Relaxed structures: Ga2AlBN4

Hydrostatic pressure was applied to Ga2AlBN4. The atoms and the lattice relaxed at each pressure.

Ga2AlBN4 (Cm), unstable to distortion according to a learned potential, relaxed in rVV10:
{"group": "Cm", "cell": {"a": 14.57, "b": 2.977, "c": 5.246, "beta": 110.97}, "sites": [["Al", "2a", 0.1285, 0, 0.1853], ["B", "2a", 0.3752, 0.5, 0.8116], ["Ga", "2a", 0.1228, 0.5, 0.6814], ["Ga", "2a", 0.3766, 0, 0.3184], ["N", "2a", 0.0897, 0, 0.4676], ["N", "2a", 0.1568, 0.5, 0.0498], ["N", "2a", 0.3751, 0.5, 0.5367], ["N", "2a", 0.3753, 0, 0.9492]]}

Ga2AlBN4 (Cm), at 1.5 GPa, relaxed in rVV10:
{"group": "Cm", "cell": {"a": 13.936, "b": 2.962, "c": 5.252, "beta": 112.01}, "sites": [["Al", "2a", 0.1234, 0, 0.1709], ["B", "2a", 0.3752, 0.5, 0.819], ["Ga", "2a", 0.1279, 0.5, 0.6773], ["Ga", "2a", 0.3769, 0, 0.3257], ["N", "2a", 0.0885, 0, 0.4607], ["N", "2a", 0.1574, 0.5, 0.0442], ["N", "2a", 0.3753, 0.5, 0.5457], ["N", "2a", 0.3754, 0, 0.9564]]}

Ga2AlBN4 (Cm), at 3 GPa, relaxed in rVV10:
{"group": "Cm", "cell": {"a": 13.472, "b": 2.949, "c": 5.253, "beta": 112.93}, "sites": [["Al", "2a", 0.3822, 0.5, 0.8431], ["B", "2a", 0.1248, 0, 0.1748], ["Ga", "2a", 0.1229, 0.5, 0.668], ["Ga", "2a", 0.3669, 0, 0.3253], ["N", "2a", 0.1242, 0, 0.4465], ["N", "2a", 0.1246, 0.5, 0.0374], ["N", "2a", 0.3421, 0, 0.96], ["N", "2a", 0.4122, 0.5, 0.5448]]}

Ga2AlBN4 (Cm), at 4.5 GPa, relaxed in rVV10:
{"group": "Cm", "cell": {"a": 13.101, "b": 2.936, "c": 5.252, "beta": 113.58}, "sites": [["Al", "2a", 0.1129, 0, 0.0792], ["B", "2a", 0.3752, 0.5, 0.9215], ["Ga", "2a", 0.1373, 0.5, 0.6006], ["Ga", "2a", 0.377, 0, 0.4187], ["N", "2a", 0.0869, 0, 0.7221], ["N", "2a", 0.1587, 0.5, 0.2791], ["N", "2a", 0.3756, 0, 0.7851], ["N", "2a", 0.3763, 0.5, 0.1937]]}

Ga2AlBN4 (Cm), at 6 GPa, relaxed in rVV10:
{"group": "Cm", "cell": {"a": 12.825, "b": 2.925, "c": 5.251, "beta": 114.16}, "sites": [["Al", "2a", 0.1094, 0, 0.0786], ["B", "2a", 0.3751, 0.5, 0.9196], ["Ga", "2a", 0.1403, 0.5, 0.6059], ["Ga", "2a", 0.3767, 0, 0.4171], ["N", "2a", 0.0861, 0, 0.7223], ["N", "2a", 0.1598, 0.5, 0.2814], ["N", "2a", 0.376, 0, 0.7839], ["N", "2a", 0.3765, 0.5, 0.1912]]}
